Relaxed structures from a DFT study of interstitial Mn in ZrO2 (P21/c)

They can include metastable forms and reference structures, such as a clean host or a free molecule. Learned potentials proposed many of the starting structures, and made any amorphous part.

A periodic cell (MnO96Zr48, charge +5, atomic moments summing to 2 μB), relaxed in r2SCAN:
145
Lattice="-4.2916 10.4506 -5.2504 -4.2916 -10.4506 -5.2504 -6.8758 0 10.5295" pbc="T T T"
Zr -7.99 0.226 -8.812
O -8.821 -1.332 -7.749
O -6.924 -4.344 -7.074
O -6.994 0.864 -7.054
Zr -10.434 -0.209 -6.709
Zr -8.095 -2.818 -6.351
Zr -8.129 2.455 -6.319
O -6.358 -1.735 -6.155
O -6.368 3.493 -6.077
O -4.533 -3.958 -5.369
O -4.54 1.277 -5.36
O -4.502 6.533 -5.372
O -4.57 -9.143 -5.312
O -9.682 1.266 -5.327
O -9.212 -1.271 -5.176
O -7.357 -3.47 -4.437
O -7.344 1.787 -4.425
O -7.359 6.986 -4.418
Zr -5.676 -7.589 -4.159
Zr -10.747 -2.496 -4.22
Zr -5.596 -2.41 -4.174
Zr -5.654 8.046 -4.156
Zr -5.589 2.853 -4.148
Zr -8.443 0.209 -3.808
Zr -8.552 -5.028 -3.733
Zr -3.41 -5 -3.721
Zr -3.389 0.212 -3.728
Zr -8.548 5.436 -3.725
Zr -3.367 5.461 -3.743
O -6.815 -6.078 -3.45
O -6.736 -0.838 -3.515
O -6.796 4.371 -3.464
O -11.929 -0.93 -3.434
O -5.091 -9.048 -2.666
O -10.114 -3.92 -2.738
O -4.968 -3.877 -2.737
O -10.094 1.321 -2.706
O -4.956 1.356 -2.729
O -4.951 6.585 -2.749
O -9.484 -1.45 -2.628
O -4.483 -6.556 -2.523
O -4.46 -1.345 -2.521
O -9.638 3.871 -2.526
O -4.462 3.904 -2.526
O -7.789 -4.421 -1.804
O -2.63 -4.34 -1.807
Zr -10.903 -0.326 -1.79
O -7.813 0.813 -1.822
O -2.628 0.884 -1.795
O -7.792 6.074 -1.807
O -12.971 0.791 -1.625
Zr -6.029 5.035 -1.558
Zr -6.044 -5.445 -1.514
Zr -6.039 -0.224 -1.529
Zr -8.866 2.457 -1.154
Zr -8.899 -2.891 -1.091
Zr -3.827 -2.819 -1.109
Zr -3.853 2.403 -1.103
Zr -9.003 7.583 -1.105
O -7.2 3.443 -0.874
O -7.247 -6.996 -0.809
O -7.189 -1.789 -0.85
O -2.053 -1.743 -0.822
O -2.108 3.499 -0.828
O -7.257 8.667 -0.836
O -12.387 -1.513 -0.722
O -10.555 -3.955 -0.094
O -5.378 -3.962 -0.108
O -5.435 1.261 -0.104
O -10.555 6.452 -0.086
O -5.377 6.482 -0.126
O -9.97 -1.328 0.044
O -11.011 0.969 0.018
O -10.064 -6.497 0.117
O -4.921 -6.496 0.111
O -4.895 -1.27 0.113
Mn -12.657 0.164 0.075
O -10.083 3.883 0.109
O -4.955 3.945 0.117
O -8.197 -3.517 0.824
O -13.333 -3.419 0.825
O -13.397 1.641 0.843
O -8.408 1.738 0.755
O -3.108 1.759 0.831
O -8.211 6.932 0.797
O -8.227 -8.75 0.896
Zr -6.502 -7.635 1.095
Zr -11.541 -2.491 1.116
Zr -6.464 -2.418 1.105
Zr -6.51 2.807 1.116
Zr -11.611 2.909 1.179
Zr -9.381 -5.031 1.539
Zr -4.285 0.209 1.527
Zr -9.399 5.447 1.537
Zr -9.389 0.145 1.586
O -12.804 -0.721 1.674
O -7.682 -6.129 1.833
O -7.673 -0.891 1.812
O -2.499 -0.823 1.795
O -12.849 4.324 1.844
O -7.696 4.322 1.807
O -10.957 -3.891 2.536
O -5.837 -3.905 2.525
O -5.878 1.336 2.515
O -10.976 6.574 2.544
O -10.991 1.379 2.56
O -10.515 -6.555 2.742
O -5.351 -1.363 2.74
O -10.563 -1.349 2.72
O -5.357 3.852 2.729
O -10.49 3.915 2.756
O -10.473 9.108 2.767
O -8.609 6.181 3.44
O -8.66 -4.385 3.476
O -8.668 0.837 3.46
O -3.574 0.838 3.487
Zr -6.937 -5.468 3.738
Zr -12.091 -5.421 3.74
Zr -6.912 -0.233 3.746
Zr -6.911 5.001 3.719
Zr -12.066 -0.157 3.776
Zr -12.071 5.026 3.763
Zr -9.922 -7.946 4.15
Zr -9.826 -2.834 4.177
Zr -9.825 2.403 4.168
Zr -4.714 2.398 4.172
Zr -9.86 7.618 4.157
O -8.094 -1.764 4.446
O -8.095 3.48 4.434
O -8.133 -7.011 4.481
O -6.262 1.248 5.171
O -10.927 -6.495 5.373
O -10.918 -1.256 5.364
O -5.768 -1.282 5.385
O -10.915 3.983 5.376
O -10.87 9.257 5.397
O -9.092 -3.481 6.101
O -9.086 1.752 6.095
Zr -7.361 -2.404 6.376
Zr -7.356 2.833 6.355
Zr -5.142 0.174 6.772
O -8.508 -0.85 7.087
O -8.52 4.383 7.056
O -6.636 1.352 7.802
Zr -7.775 -0.194 9.004

A periodic cell (MnO96Zr48, charge -2, atomic moments summing to 1.1 μB), relaxed in r2SCAN:
145
Lattice="-4.2916 10.4506 -5.2504 -4.2916 -10.4506 -5.2504 -6.8758 0 10.5295" pbc="T T T"
Zr -7.759 0.204 -8.959
O -8.818 -1.363 -7.755
O -6.925 -4.358 -7.07
O -6.974 0.845 -7.038
Zr -10.355 -0.22 -6.764
Zr -8.103 -2.83 -6.356
Zr -8.115 2.384 -6.355
O -6.373 3.474 -6.084
O -6.392 -1.755 -6.041
O -4.554 -9.18 -5.393
O -4.544 -3.954 -5.373
O -4.557 6.488 -5.37
O -9.693 1.26 -5.342
O -4.542 1.274 -5.35
O -9.202 -1.269 -5.148
O -7.366 -3.493 -4.426
O -7.368 1.753 -4.421
O -7.368 6.973 -4.42
Zr -5.615 -7.62 -4.161
Zr -5.632 -2.381 -4.163
Zr -5.616 2.819 -4.159
Zr -5.631 8.052 -4.155
Zr -10.77 -2.39 -4.141
Zr -8.539 -5.026 -3.734
Zr -3.404 -4.99 -3.727
Zr -8.547 0.211 -3.717
Zr -3.4 0.215 -3.745
Zr -8.537 5.431 -3.725
Zr -3.367 5.464 -3.749
O -6.8 -6.112 -3.457
O -11.96 -0.869 -3.461
O -6.796 4.361 -3.456
O -6.802 -0.859 -3.448
O -10.117 -3.908 -2.752
O -4.96 6.561 -2.751
O -5.038 -9.082 -2.71
O -4.975 -3.876 -2.741
O -10.109 1.34 -2.711
O -4.965 1.341 -2.736
O -9.599 -1.379 -2.556
O -4.472 -6.565 -2.518
O -4.479 -1.342 -2.516
O -9.621 3.871 -2.508
O -4.478 3.872 -2.518
O -7.774 -4.407 -1.825
O -2.655 -4.347 -1.789
O -12.96 0.863 -1.768
O -7.788 0.853 -1.796
O -2.642 0.863 -1.815
O -7.787 6.085 -1.799
Zr -6.051 -5.461 -1.525
Zr -11.204 -0.261 -1.485
Zr -6.057 -0.226 -1.522
Zr -6.049 4.997 -1.529
Zr -8.952 -2.856 -1.131
Zr -3.834 -2.829 -1.1
Zr -8.98 2.372 -1.068
Zr -3.814 2.391 -1.107
Zr -8.972 7.616 -1.092
O -12.311 -1.935 -0.965
O -7.17 -1.804 -0.855
O -7.232 -6.989 -0.814
O -2.102 -1.743 -0.827
O -7.233 3.463 -0.837
O -2.082 3.486 -0.837
O -7.236 8.693 -0.821
O -10.51 -3.995 -0.124
O -5.379 -3.982 -0.112
O -10.608 1.291 -0.067
O -5.391 1.26 -0.114
O -10.552 6.503 -0.102
O -5.391 6.485 -0.122
O -9.831 -1.355 0.034
O -10.058 -6.514 0.127
O -4.911 -6.508 0.119
O -4.899 -1.269 0.122
O -4.915 3.945 0.11
O -10.022 3.99 0.102
O -8.223 -8.708 0.841
O -13.368 -3.496 0.802
O -8.176 -3.534 0.801
O -8.227 1.73 0.814
O -3.068 1.742 0.816
O -8.217 6.969 0.831
O -13.457 1.877 0.917
Zr -11.577 -2.31 1.012
Mn -12.067 0.411 0.989
Zr -6.482 -7.631 1.121
Zr -6.485 -2.404 1.102
Zr -6.505 2.808 1.096
Zr -11.626 2.945 1.131
Zr -9.404 -4.999 1.529
Zr -9.45 0.163 1.546
Zr -4.253 0.218 1.527
Zr -9.393 5.452 1.538
O -7.662 -6.107 1.817
O -7.657 -0.923 1.828
O -2.519 -0.862 1.799
O -7.66 4.347 1.798
O -12.83 4.436 1.844
O -12.987 -1.041 1.903
O -10.957 -3.881 2.517
O -5.813 -3.889 2.516
O -5.831 1.335 2.515
O -10.977 6.582 2.53
O -10.985 1.416 2.559
O -5.322 -1.354 2.75
O -5.342 3.862 2.743
O -10.486 -6.578 2.754
O -10.436 -1.374 2.797
O -10.487 3.922 2.767
O -10.493 9.109 2.751
O -8.629 -4.355 3.45
O -8.646 0.865 3.467
O -3.518 0.852 3.461
O -8.671 6.027 3.457
Zr -12.059 -5.43 3.727
Zr -6.901 -5.439 3.724
Zr -12.071 -0.226 3.695
Zr -6.926 -0.233 3.726
Zr -6.916 4.993 3.735
Zr -12.079 5.019 3.76
Zr -9.836 -8.049 4.163
Zr -9.838 -2.845 4.159
Zr -9.836 2.388 4.17
Zr -4.685 2.385 4.161
Zr -9.823 7.598 4.16
O -8.093 -6.951 4.441
O -8.088 3.461 4.44
O -8.089 -1.755 4.452
O -6.252 1.256 5.149
O -10.93 -6.475 5.376
O -10.915 -1.277 5.386
O -5.766 -1.271 5.375
O -10.923 3.961 5.388
O -10.945 9.167 5.361
O -9.092 -3.468 6.104
O -9.082 1.739 6.09
Zr -7.348 -2.389 6.365
Zr -7.344 2.822 6.364
Zr -5.104 0.208 6.795
O -8.53 -0.864 7.071
O -8.522 4.348 7.068
O -6.691 1.344 7.774
Zr -7.777 -0.225 8.994

A periodic cell (MnO96Zr48, atomic moments summing to 3 μB), relaxed in r2SCAN:
145
Lattice="-4.2916 10.4506 -5.2504 -4.2916 -10.4506 -5.2504 -6.8758 0 10.5295" pbc="T T T"
Zr -7.793 0.204 -8.959
O -8.8 -1.362 -7.768
O -6.914 -4.353 -7.068
O -6.956 0.835 -7.039
Zr -10.359 -0.215 -6.769
Zr -8.098 -2.834 -6.368
Zr -8.099 2.4 -6.37
O -6.365 -1.755 -6.084
O -6.351 3.477 -6.1
O -4.525 -3.95 -5.374
O -9.669 1.266 -5.368
O -4.526 1.268 -5.37
O -4.525 6.487 -5.359
O -4.609 -9.154 -5.348
O -9.189 -1.263 -5.175
O -7.367 -3.467 -4.425
O -7.343 1.769 -4.439
O -7.383 6.972 -4.423
Zr -10.734 -2.439 -4.193
Zr -5.612 -2.403 -4.16
Zr -5.603 2.836 -4.159
Zr -5.625 -7.609 -4.146
Zr -5.649 8.042 -4.149
Zr -8.482 0.215 -3.779
Zr -8.533 -5.017 -3.724
Zr -3.383 -4.994 -3.732
Zr -3.383 0.216 -3.723
Zr -8.543 5.436 -3.724
Zr -3.378 5.442 -3.735
O -11.929 -0.897 -3.509
O -6.753 -0.837 -3.48
O -6.795 4.363 -3.459
O -6.799 -6.074 -3.448
O -10.049 1.352 -2.777
O -5.028 -9.064 -2.706
O -10.124 -3.911 -2.738
O -4.967 -3.875 -2.741
O -4.958 1.351 -2.74
O -4.957 6.557 -2.742
O -9.517 -1.427 -2.596
O -4.467 -6.547 -2.516
O -4.47 -1.345 -2.518
O -9.63 3.875 -2.505
O -4.472 3.879 -2.516
O -7.792 -4.38 -1.795
O -2.648 -4.359 -1.795
O -7.8 0.836 -1.798
O -12.841 0.898 -1.798
O -2.638 0.868 -1.8
O -7.795 6.072 -1.8
Zr -11.056 -0.228 -1.721
Zr -6.045 -5.443 -1.523
Zr -6.048 -0.217 -1.524
Zr -6.052 5.001 -1.536
Zr -8.951 -2.847 -1.103
Zr -3.827 -2.825 -1.104
Zr -8.958 2.396 -1.094
Zr -3.813 2.395 -1.099
Zr -8.972 7.616 -1.102
O -7.217 8.667 -0.857
O -7.227 -6.979 -0.824
O -7.212 -1.769 -0.835
O -2.108 -1.752 -0.836
O -12.402 -1.697 -0.787
O -7.231 3.462 -0.832
O -2.092 3.495 -0.825
O -10.541 -3.966 -0.102
O -5.405 -3.965 -0.107
O -10.594 1.278 -0.098
O -5.402 1.265 -0.114
O -10.549 6.505 -0.095
O -5.38 6.487 -0.125
O -10.055 -6.501 0.13
O -4.901 -6.496 0.109
O -10.025 -1.277 0.086
O -4.91 -1.266 0.117
O -10.036 3.986 0.121
O -4.923 3.961 0.113
Mn -12.495 0.24 0.228
O -8.204 -8.711 0.83
O -13.35 -3.494 0.833
O -8.217 -3.486 0.838
O -8.233 1.745 0.821
O -3.097 1.778 0.841
O -8.201 6.957 0.809
O -13.437 1.908 0.968
Zr -6.471 -7.619 1.091
Zr -11.591 -2.448 1.105
Zr -6.481 -2.399 1.106
Zr -6.484 2.827 1.108
Zr -11.611 2.909 1.143
Zr -9.383 -5.025 1.543
Zr -9.398 0.208 1.53
Zr -4.249 0.221 1.523
Zr -9.388 5.469 1.542
O -7.653 -6.095 1.816
O -12.84 -0.923 1.847
O -7.663 -0.867 1.806
O -2.507 -0.837 1.784
O -7.67 4.345 1.816
O -12.776 4.454 1.811
O -10.958 -3.896 2.531
O -5.822 -3.882 2.522
O -10.992 1.346 2.522
O -5.837 1.343 2.521
O -10.963 6.595 2.54
O -10.492 -1.35 2.739
O -5.343 -1.348 2.742
O -5.336 3.869 2.743
O -10.489 -6.586 2.759
O -10.482 3.892 2.764
O -10.466 9.126 2.758
O -8.645 -4.363 3.47
O -3.53 0.84 3.47
O -8.654 0.863 3.455
O -8.634 6.109 3.457
Zr -12.062 -5.449 3.747
Zr -6.908 -5.443 3.744
Zr -6.909 -0.217 3.735
Zr -6.915 4.998 3.732
Zr -12.073 -0.219 3.762
Zr -12.068 5.03 3.758
Zr -9.842 -8.058 4.207
Zr -9.822 -2.827 4.168
Zr -9.825 2.392 4.171
Zr -4.678 2.391 4.16
Zr -9.824 7.64 4.18
O -8.088 -1.742 4.441
O -8.087 -6.963 4.46
O -8.09 3.473 4.452
O -6.25 1.263 5.166
O -10.927 -6.474 5.379
O -10.918 -1.263 5.378
O -5.758 -1.264 5.374
O -10.909 3.956 5.387
O -11 9.14 5.385
O -9.092 -3.443 6.1
O -9.075 1.741 6.095
Zr -7.339 -2.384 6.374
Zr -7.338 2.823 6.381
Zr -5.102 0.217 6.791
O -8.512 -0.855 7.08
O -8.518 4.351 7.076
O -6.66 1.331 7.81
Zr -7.772 -0.221 9.014

A periodic cell (MnO96Zr48, charge +2, atomic moments summing to 2.9 μB), relaxed in r2SCAN:
145
Lattice="-4.2916 10.4506 -5.2504 -4.2916 -10.4506 -5.2504 -6.8758 0 10.5295" pbc="T T T"
Zr -7.907 0.213 -8.845
O -8.812 -1.339 -7.732
O -6.927 -4.348 -7.062
O -6.97 0.862 -7.053
Zr -10.406 -0.217 -6.718
Zr -8.109 -2.832 -6.338
Zr -8.124 2.423 -6.325
O -6.366 -1.738 -6.117
O -6.374 3.482 -6.067
O -4.527 -3.958 -5.369
O -4.534 1.268 -5.375
O -4.533 6.488 -5.36
O -4.552 -9.168 -5.325
O -9.683 1.267 -5.341
O -9.203 -1.267 -5.141
O -7.354 -3.471 -4.431
O -7.342 1.761 -4.428
O -7.37 6.967 -4.425
Zr -10.762 -2.423 -4.157
Zr -5.609 -2.398 -4.159
Zr -5.663 -7.593 -4.142
Zr -5.61 2.846 -4.14
Zr -5.662 8.044 -4.14
Zr -8.48 0.218 -3.764
Zr -8.545 -5.005 -3.721
Zr -3.389 -5.001 -3.719
Zr -3.386 0.216 -3.724
Zr -8.544 5.439 -3.71
Zr -3.386 5.446 -3.727
O -6.765 -0.854 -3.468
O -6.81 -6.075 -3.436
O -11.917 -0.862 -3.428
O -6.805 4.359 -3.437
O -5.06 -9.055 -2.68
O -10.118 -3.892 -2.721
O -4.964 -3.878 -2.738
O -10.074 1.339 -2.75
O -4.955 1.351 -2.736
O -4.958 6.579 -2.734
O -9.534 -1.396 -2.552
O -4.477 -6.558 -2.51
O -4.465 -1.346 -2.512
O -9.637 3.871 -2.497
O -4.471 3.891 -2.509
O -7.785 -4.376 -1.795
O -2.632 -4.357 -1.81
O -7.792 0.846 -1.798
O -2.632 0.88 -1.801
O -7.791 6.092 -1.794
O -12.93 0.819 -1.674
Zr -10.979 -0.213 -1.637
Zr -6.05 -5.446 -1.51
Zr -6.042 -0.22 -1.518
Zr -6.051 5.011 -1.521
Zr -8.931 -2.857 -1.089
Zr -3.826 -2.833 -1.103
Zr -8.933 2.407 -1.091
Zr -3.83 2.398 -1.095
Zr -8.985 7.605 -1.091
O -7.242 -6.979 -0.799
O -7.216 -1.755 -0.816
O -12.42 -1.661 -0.784
O -2.084 -1.749 -0.818
O -7.226 3.484 -0.805
O -2.09 3.491 -0.815
O -7.253 8.69 -0.803
O -10.549 -3.952 -0.091
O -5.395 -3.962 -0.105
O -10.53 1.271 -0.112
O -5.401 1.267 -0.104
O -10.552 6.493 -0.089
O -5.394 6.494 -0.105
Mn -12.879 0.002 0.025
O -10.068 -6.492 0.138
O -4.91 -6.494 0.124
O -10.041 -1.282 0.093
O -4.903 -1.268 0.124
O -10.061 3.963 0.13
O -4.909 3.961 0.125
O -13.356 -3.466 0.84
O -8.212 -3.491 0.834
O -13.343 1.663 0.833
O -8.219 1.749 0.837
O -3.087 1.755 0.835
O -8.22 6.969 0.835
O -8.229 -8.713 0.886
Zr -6.486 -7.619 1.107
Zr -11.575 -2.478 1.128
Zr -6.474 -2.398 1.115
Zr -6.478 2.833 1.122
Zr -11.591 2.863 1.129
Zr -9.38 -5.018 1.545
Zr -9.382 0.215 1.534
Zr -4.262 0.22 1.537
Zr -9.393 5.454 1.544
O -12.831 -0.817 1.723
O -7.667 -6.102 1.831
O -7.671 -0.879 1.821
O -2.512 -0.846 1.818
O -12.833 4.323 1.832
O -7.671 4.357 1.829
O -10.964 -3.897 2.54
O -5.832 -3.891 2.528
O -10.987 1.343 2.519
O -5.838 1.346 2.532
O -10.984 6.566 2.54
O -10.538 -1.354 2.738
O -10.507 -6.554 2.759
O -5.349 -1.35 2.756
O -10.487 3.886 2.759
O -5.34 3.878 2.757
O -10.484 9.108 2.78
O -8.652 -4.362 3.472
O -8.664 0.858 3.459
O -3.539 0.854 3.487
O -8.637 6.129 3.467
Zr -6.917 -5.445 3.746
Zr -6.918 -0.216 3.744
Zr -6.914 5.002 3.739
Zr -12.091 -5.432 3.754
Zr -12.064 -0.188 3.758
Zr -12.078 4.997 3.755
Zr -9.895 -7.972 4.171
Zr -9.826 -2.827 4.177
Zr -9.825 2.396 4.171
Zr -4.695 2.398 4.179
Zr -9.879 7.589 4.17
O -8.114 -6.984 4.459
O -8.097 -1.742 4.457
O -8.095 3.48 4.451
O -6.259 1.26 5.171
O -10.922 -6.498 5.39
O -10.921 -1.259 5.378
O -5.769 -1.268 5.395
O -10.919 3.958 5.388
O -10.942 9.179 5.411
O -9.084 -3.479 6.098
O -9.082 1.742 6.092
Zr -7.355 -2.395 6.379
Zr -7.353 2.827 6.372
Zr -5.115 0.188 6.791
O -8.515 -0.858 7.09
O -8.527 4.363 7.077
O -6.64 1.355 7.811
Zr -7.796 -0.215 9.016

A periodic cell (MnO96Zr48, charge +4, atomic moments summing to 2.9 μB), relaxed in r2SCAN:
145
Lattice="-4.2916 10.4506 -5.2504 -4.2916 -10.4506 -5.2504 -6.8758 0 10.5295" pbc="T T T"
Zr -7.993 0.234 -8.809
O -8.814 -1.329 -7.747
O -6.925 -4.341 -7.081
O -6.992 0.865 -7.059
Zr -10.438 -0.214 -6.71
Zr -8.086 -2.818 -6.352
Zr -8.123 2.454 -6.318
O -6.354 -1.733 -6.157
O -6.364 3.489 -6.078
O -4.535 -3.954 -5.373
O -4.539 1.28 -5.361
O -4.502 6.537 -5.375
O -4.576 -9.138 -5.316
O -9.682 1.269 -5.329
O -9.206 -1.265 -5.177
O -7.358 -3.458 -4.44
O -7.342 1.793 -4.425
O -7.361 6.99 -4.418
Zr -5.688 -7.587 -4.164
Zr -10.745 -2.486 -4.221
Zr -5.598 -2.404 -4.173
Zr -5.664 8.054 -4.153
Zr -5.591 2.861 -4.147
Zr -8.436 0.216 -3.808
Zr -8.54 -5.02 -3.733
Zr -3.408 -4.993 -3.724
Zr -3.385 0.222 -3.725
Zr -8.539 5.44 -3.725
Zr -3.367 5.467 -3.744
O -6.73 -0.829 -3.514
O -6.793 4.373 -3.457
O -6.807 -6.067 -3.45
O -11.93 -0.926 -3.43
O -5.094 -9.042 -2.665
O -10.116 -3.915 -2.735
O -4.965 -3.874 -2.742
O -10.093 1.326 -2.709
O -4.957 1.361 -2.733
O -4.952 6.59 -2.749
O -9.479 -1.447 -2.628
O -4.476 -6.558 -2.529
O -4.455 -1.345 -2.522
O -9.636 3.875 -2.523
O -4.457 3.907 -2.524
O -7.787 -4.415 -1.8
O -2.634 -4.346 -1.812
Zr -10.899 -0.321 -1.794
O -7.811 0.814 -1.819
O -2.632 0.883 -1.803
O -7.79 6.074 -1.804
O -12.968 0.795 -1.631
Zr -6.024 5.038 -1.558
Zr -6.044 -5.447 -1.518
Zr -6.033 -0.225 -1.53
Zr -8.857 2.459 -1.158
Zr -8.892 -2.885 -1.09
Zr -3.816 -2.819 -1.111
Zr -3.844 2.401 -1.104
Zr -8.999 7.583 -1.106
O -7.197 3.449 -0.867
O -7.244 -6.994 -0.803
O -7.183 -1.783 -0.844
O -2.041 -1.749 -0.821
O -2.106 3.503 -0.83
O -7.259 8.669 -0.827
O -12.385 -1.513 -0.728
O -10.548 -3.955 -0.096
O -5.374 -3.959 -0.111
O -5.436 1.263 -0.108
O -10.552 6.452 -0.089
O -5.376 6.489 -0.127
O -9.97 -1.328 0.046
O -11.014 0.968 0.017
O -10.064 -6.495 0.119
O -4.916 -6.493 0.112
O -4.889 -1.264 0.113
Mn -12.667 0.157 0.069
O -10.084 3.881 0.113
O -4.951 3.95 0.118
O -8.189 -3.517 0.823
O -13.332 -3.415 0.821
O -13.401 1.638 0.838
O -8.404 1.742 0.754
O -3.115 1.77 0.83
O -8.21 6.935 0.802
O -8.224 -8.748 0.895
Zr -6.501 -7.627 1.093
Zr -11.542 -2.49 1.113
Zr -6.456 -2.412 1.103
Zr -6.502 2.811 1.115
Zr -11.617 2.906 1.178
Zr -9.379 -5.027 1.539
Zr -4.27 0.218 1.525
Zr -9.399 5.452 1.539
Zr -9.388 0.148 1.584
O -12.8 -0.723 1.672
O -7.684 -6.129 1.838
O -7.671 -0.891 1.813
O -2.492 -0.816 1.802
O -12.85 4.326 1.842
O -7.694 4.324 1.808
O -10.955 -3.888 2.535
O -5.833 -3.905 2.522
O -5.874 1.339 2.512
O -10.977 6.576 2.54
O -10.991 1.379 2.56
O -10.517 -6.552 2.743
O -5.348 -1.361 2.741
O -10.559 -1.348 2.722
O -5.356 3.857 2.732
O -10.489 3.914 2.755
O -10.475 9.111 2.765
O -8.609 6.18 3.44
O -8.656 -4.377 3.47
O -8.664 0.844 3.455
O -3.574 0.838 3.489
Zr -6.936 -5.466 3.738
Zr -12.098 -5.422 3.741
Zr -6.908 -0.231 3.743
Zr -6.91 5.002 3.721
Zr -12.066 -0.154 3.775
Zr -12.078 5.026 3.762
Zr -9.926 -7.944 4.152
Zr -9.824 -2.835 4.18
Zr -9.825 2.405 4.171
Zr -4.706 2.399 4.17
Zr -9.862 7.62 4.155
O -8.096 -1.756 4.445
O -8.096 3.484 4.433
O -8.135 -7.006 4.483
O -6.261 1.251 5.167
O -10.93 -6.49 5.374
O -5.769 -1.282 5.385
O -10.917 -1.25 5.364
O -10.915 3.988 5.376
O -10.855 9.268 5.394
O -9.091 -3.479 6.094
O -9.084 1.754 6.085
Zr -7.365 -2.401 6.374
Zr -7.361 2.838 6.352
Zr -5.144 0.177 6.771
O -8.506 -0.848 7.081
O -8.518 4.388 7.053
O -6.635 1.358 7.8
Zr -7.791 -0.193 9.001

A periodic cell (MnO96Zr48, charge +3, atomic moments summing to 3.8 μB), relaxed in r2SCAN:
145
Lattice="-4.2916 10.4506 -5.2504 -4.2916 -10.4506 -5.2504 -6.8758 0 10.5295" pbc="T T T"
Zr -7.623 0.257 -8.966
O -8.736 -1.313 -7.813
O -6.96 -4.367 -7.057
O -6.914 0.886 -7.051
Zr -10.275 -0.122 -6.757
Zr -8.095 -2.816 -6.354
Zr -8.089 2.412 -6.34
O -6.382 -1.732 -6.073
O -6.381 3.495 -6.054
O -4.538 -9.169 -5.351
O -4.557 -3.959 -5.359
O -4.545 1.286 -5.357
O -4.486 6.509 -5.395
O -9.671 1.282 -5.346
O -9.26 -1.26 -5.158
O -7.38 -3.464 -4.432
O -7.365 1.759 -4.413
O -7.34 7.049 -4.297
Zr -5.318 8.074 -4.332
Zr -5.623 -7.613 -4.15
Zr -10.773 -2.433 -4.129
Zr -5.628 -2.394 -4.147
Zr -5.634 2.842 -4.142
Zr -8.533 -5.008 -3.72
Zr -3.413 -5.015 -3.708
Zr -8.533 0.218 -3.707
Zr -3.418 0.242 -3.729
Zr -8.618 5.348 -3.721
Zr -3.351 5.434 -3.73
O -11.955 -0.888 -3.486
O -6.806 -6.09 -3.44
O -6.806 -0.865 -3.434
O -6.836 4.39 -3.422
O -5.008 6.628 -2.755
O -4.967 -9.108 -2.722
O -10.123 -3.885 -2.736
O -4.971 -3.868 -2.713
O -10.116 1.343 -2.725
O -4.974 1.362 -2.724
Mn -7.336 7.865 -2.623
O -4.484 -6.569 -2.504
O -9.63 -1.357 -2.516
O -4.477 -1.341 -2.495
O -9.632 3.883 -2.507
O -4.493 3.902 -2.505
O -7.795 -4.36 -1.795
O -12.944 0.85 -1.789
O -7.794 0.865 -1.788
O -2.643 0.878 -1.805
O -7.789 6.24 -1.826
O -2.648 -4.343 -1.74
Zr -6.067 -5.443 -1.522
Zr -11.187 -0.212 -1.52
Zr -6.067 -0.217 -1.51
Zr -6.018 4.98 -1.504
Zr -8.973 -2.832 -1.083
Zr -3.825 -2.79 -1.103
Zr -8.977 2.388 -1.078
Zr -3.813 2.392 -1.095
O -7.265 8.643 -0.932
O -7.236 -6.983 -0.815
O -12.328 -1.771 -0.84
O -7.22 -1.762 -0.797
O -2.029 -1.739 -0.812
O -7.264 3.537 -0.803
O -2.092 3.485 -0.811
O -10.541 -3.968 -0.093
O -5.338 -3.965 -0.069
O -10.546 1.261 -0.093
O -5.402 1.276 -0.097
O -5.414 6.494 -0.121
O -10.686 6.419 -0.008
O -10.055 -6.511 0.129
O -4.929 -6.507 0.117
O -10.04 -1.267 0.131
O -4.895 -1.264 0.138
O -10.063 3.94 0.124
O -4.909 3.955 0.115
O -8.217 -8.724 0.823
O -8.217 -3.494 0.844
O -13.396 -3.435 0.847
O -8.213 1.739 0.832
O -3.048 1.698 0.823
O -8.275 6.955 0.831
O -13.373 1.776 0.851
Zr -6.51 -7.638 1.111
Zr -11.624 -2.392 1.125
Zr -6.502 -2.414 1.122
Zr -11.634 2.826 1.129
Zr -6.495 2.838 1.114
Zr -9.424 -5.014 1.544
Zr -9.401 0.213 1.539
Zr -4.293 0.256 1.519
Zr -9.423 5.383 1.586
O -7.686 -6.115 1.823
O -2.515 -0.991 1.834
O -7.628 -0.859 1.83
O -12.786 -0.845 1.819
O -7.668 4.346 1.83
O -12.823 4.375 1.839
O -10.996 -3.878 2.536
O -10.964 1.345 2.539
O -5.818 1.322 2.526
O -5.87 -3.917 2.587
O -10.972 6.57 2.56
O -5.336 3.863 2.744
O -10.508 -6.572 2.762
O -5.272 -1.42 2.77
O -10.477 -1.347 2.764
O -10.499 3.877 2.766
O -3.472 0.842 3.439
O -8.691 -4.383 3.484
O -8.657 0.852 3.483
O -8.631 6.061 3.468
Zr -6.98 -5.487 3.738
Zr -12.08 5.008 3.746
Zr -12.071 -5.44 3.761
Zr -12.052 -0.212 3.757
Zr -6.955 -0.21 3.752
Zr -6.891 4.983 3.751
Zr -9.745 7.622 4.106
Zr -9.843 -8.054 4.172
Zr -9.852 -2.834 4.176
Zr -9.836 2.399 4.186
Zr -4.674 2.383 4.163
Zr -4.997 -2.86 4.37
O -8.104 -7.007 4.45
O -8.077 -1.793 4.454
O -8.094 3.471 4.45
O -6.25 1.249 5.158
O -10.796 9.249 5.317
O -10.929 -6.489 5.395
O -10.934 -1.258 5.392
O -5.823 -1.286 5.419
O -10.934 3.974 5.393
O -9.151 -3.453 6.144
O -9.091 1.754 6.102
Zr -7.347 2.825 6.367
Zr -7.444 -2.396 6.451
Zr -5.105 0.217 6.807
O -8.554 -0.835 7.085
O -8.524 4.369 7.071
O -6.686 1.347 7.787
O -6.213 -1.343 7.996
Zr -7.765 -0.163 8.972
